Relaxed structures: CsRb2ReO4

A uniaxial stress strained CsRb2ReO4 along [110]. Positive strain is tensile. The atoms and the rest of the lattice relaxed, so that the only stress is the imposed one.

CsRb2ReO4 (I-4), relaxed in PBEsol (VASP):
{"group": "I-4", "cell": {"a": 6.508, "c": 8.193}, "sites": [["Cs", "2a", 0, 0, 0], ["O", "8g", 0.1841, 0.7041, 0.2989], ["Rb", "2b", 0, 0, 0.5], ["Rb", "2d", 0, 0.5, 0.75], ["Re", "2c", 0, 0.5, 0.25]]}

CsRb2ReO4 (I-4), -2.4% uniaxial strain along [110], relaxed in PBEsol (VASP):
{"group": "C2", "cell": {"a": 8.982, "b": 8.304, "c": 6.457, "beta": 133.95}, "sites": [["Cs", "2a", 0, 0.9966, 0], ["O", "4c", 0.1875, 0.3033, 0.4793], ["O", "4c", 0.2026, 0.2039, 0.8845], ["Rb", "2a", 0, 0.4961, 0], ["Rb", "2b", 0, 0.741, 0.5], ["Re", "2b", 0, 0.2519, 0.5]]}

CsRb2ReO4 (I-4), -3.6% uniaxial strain along [110], relaxed in PBEsol (VASP):
{"group": "C2", "cell": {"a": 8.872, "b": 8.367, "c": 6.432, "beta": 133.41}, "sites": [["Cs", "2a", 0, 0.9949, 0], ["O", "4c", 0.1893, 0.306, 0.4792], ["O", "4c", 0.2017, 0.2054, 0.8825], ["Rb", "2a", 0, 0.4942, 0], ["Rb", "2b", 0, 0.7351, 0.5], ["Re", "2b", 0, 0.2531, 0.5]]}
